HfTiIr2Zn2Ga2 (P-4m2)

HfTiIr2Zn2Ga2 was modelled from HfTiIr2Cu2Ga2 (P-4m2) by replacing Cu by Zn.

Structure relaxed by r2SCAN in our DFT code. Relaxed separately: the hybrid HSE06 (our DFT code) and PBEsol (our DFT code).

Computing times, on virtual CPUs of a shared AMD EPYC server
Method | k-points | One run
r2SCAN (our DFT code) | 9×9×6 | 2.2 min on 1 CPU
r2SCAN (VASP) | 9×9×6 | not given
PBEsol (our DFT code) | 9×9×6 | 73 s on 1 CPU
r2SCAN+SOC (our DFT code) | 9×9×6 | 1.7 min on 2 CPUs
HSE06 (our DFT code) | 9×9×6 | 2.9 min on 8 CPUs
PBEsol+DMFT (w2dynamics) | 10×10×6 | not given
One run is the wall time to compute the 8-atom cell from scratch, at fixed geometry with those k-points, plus any analysis of its bands, orbitals and charges, which differs between methods. DMFT's k-points and times are for primitive cells, which can have fewer atoms, and one run covers its bands and all the iterations of its loop.

A machine-learned potential finds that this structure, once disturbed, distorts and gains at least 7 meV per atom. Spin-orbit coupling is left out of the properties listed below, though the crystal holds Ir.

The crystal is tetragonal (P-4m2). Its primitive cell in POSCAR format:
HfTiIr2Zn2Ga2
1.0
4.2178 0 0
0 4.2178 0
0 0 6.7592
Ti Zn Ga Hf Ir
1 2 2 1 2
Direct
0.5 0.5 0.5
0 0.5 0.733
0.5 0 0.267
0.5 0.5 0
0 0 0.5
0 0 0
0 0.5 0.2589
0.5 0 0.7411

At 0 K, PBEsol finds no imaginary vibration at the zone centre.

Property | r2SCAN | HSE06 | PBEsol
Band gap (eV) | 0.06 | 0.25 | 0.00
Formation energy (eV/atom) | −0.566 | −0.622 | −0.516
Volume per atom (Å³) | 15.03 | 15.07 | 14.84
Bulk modulus (GPa) | n/a | n/a | 178
Shear modulus (GPa) | n/a | n/a | 40
Debye temperature from elasticity (K) | n/a | n/a | 248
Highest TO phonon at Γ (cm⁻¹) | n/a | n/a | 281

The machine-learned potential SevenNet-l3i5 has no result, as it relaxes the parent to another structure. Dynamical mean-field theory (PBEsol+DMFT in w2dynamics; U = 3.7 eV and J = 0.57 eV on Ti d) describes the paramagnet at 600 K. Such results depend on U and J. The paramagnet is a Fermi liquid. It has a mass enhancement of 1.0 and no large unscreened d moment.